Relaxed structures: Co2Cu2Al

Films of Co2Cu2Al were cut with (001) or (101) faces. Each has the bulk's composition, and bare surfaces. Indices refer to the conventional cell of the ordered crystal (I4/mmm). The in-plane lattice was held at the bulk's, and all atoms relaxed.

The (101) surface of Co2Cu2Al (I4/mmm), 8.2 Å film, spin-polarized, relaxed in PBEsol:
15
Lattice="7.3752 0.002 0 -0.532 2.7483 0 0 0 20.7023" pbc="T T F"
Co 0.899 1.6 6.846
Cu 3.549 2.113 7.025
Al 6.062 2.599 7.264
Cu 2.411 0.467 8.352
Co 4.965 0.961 8.662
Co 0.179 1.46 8.942
Cu 3.196 2.044 10.033
Al 5.778 2.544 10.351
Cu 1.517 0.294 10.67
Co 4.533 0.878 11.76
Co -0.253 1.377 12.04
Cu 2.302 1.871 12.351
Al 5.494 2.489 13.439
Cu 1.164 0.225 13.677
Co 3.813 0.738 13.856
